Relaxed structures: KRhO2

In KRhO2, every Rh atom was replaced by In or Ir. Each began in the structure of KRhO2, and the atoms and the lattice relaxed within its symmetry.

KRhO2 (P63/mmc), relaxed in PBEsol (GPAW):
{"group": "P6_3/mmc", "cell": {"a": 3.207, "c": 11.203}, "sites": [["K", "2c", "1/3", "2/3", 0.25], ["O", "4f", "1/3", "2/3", 0.5845], ["Rh", "2a", 0, 0, 0]]}

KRhO2 (P63/mmc), relaxed in WC (Quantum ESPRESSO):
{"group": "P6_3/mmc", "cell": {"a": 3.2, "c": 11.218}, "sites": [["K", "2c", "1/3", "2/3", 0.25], ["O", "4f", "1/3", "2/3", 0.5845], ["Rh", "2a", 0, 0, 0]]}

KInO2 (P63/mmc), relaxed in PBEsol (GPAW) (doubtful: two programs disagree under PBEsol):
{"group": "P6_3/mmc", "cell": {"a": 3.303, "c": 12.134}, "sites": [["In", "2a", 0, 0, 0], ["K", "2c", "1/3", "2/3", 0.25], ["O", "4f", "1/3", "2/3", 0.5939]]}

KInO2 (P63/mmc), relaxed in WC (Quantum ESPRESSO):
{"group": "P6_3/mmc", "cell": {"a": 3.305, "c": 12.14}, "sites": [["In", "2a", 0, 0, 0], ["K", "2c", "1/3", "2/3", 0.25], ["O", "4f", "1/3", "2/3", 0.5939]]}

KIrO2 (P63/mmc), relaxed in PBEsol (GPAW) (doubtful: two programs disagree under PBEsol):
{"group": "P6_3/mmc", "cell": {"a": 3.267, "c": 10.961}, "sites": [["Ir", "2a", 0, 0, 0], ["K", "2c", "1/3", "2/3", 0.25], ["O", "4f", "1/3", "2/3", 0.5797]]}

KIrO2 (P63/mmc), relaxed in WC (Quantum ESPRESSO):
{"group": "P6_3/mmc", "cell": {"a": 3.276, "c": 10.973}, "sites": [["Ir", "2a", 0, 0, 0], ["K", "2c", "1/3", "2/3", 0.25], ["O", "4f", "1/3", "2/3", 0.5805]]}

KInO2 (P63/mmc), held on the lattice of KRhO2, relaxed in r2SCAN (VASP):
{"group": "P6_3/mmc", "cell": {"a": 3.197, "c": 11.408}, "sites": [["In", "2a", 0, 0, 0], ["K", "2c", "1/3", "2/3", 0.25], ["O", "4f", "1/3", "2/3", 0.5982]]}

KInO2 (P63/mmc), held on the lattice of KRhO2, relaxed in PBEsol (GPAW):
{"group": "P6_3/mmc", "cell": {"a": 3.207, "c": 11.203}, "sites": [["In", "2a", 0, 0, 0], ["K", "2c", "1/3", "2/3", 0.25], ["O", "4f", "1/3", "2/3", 0.599]]}

KInO2 (P63/mmc), held on the lattice of KRhO2, relaxed in WC (Quantum ESPRESSO):
{"group": "P6_3/mmc", "cell": {"a": 3.2, "c": 11.219}, "sites": [["In", "2a", 0, 0, 0], ["K", "2c", "1/3", "2/3", 0.25], ["O", "4f", "1/3", "2/3", 0.5991]]}
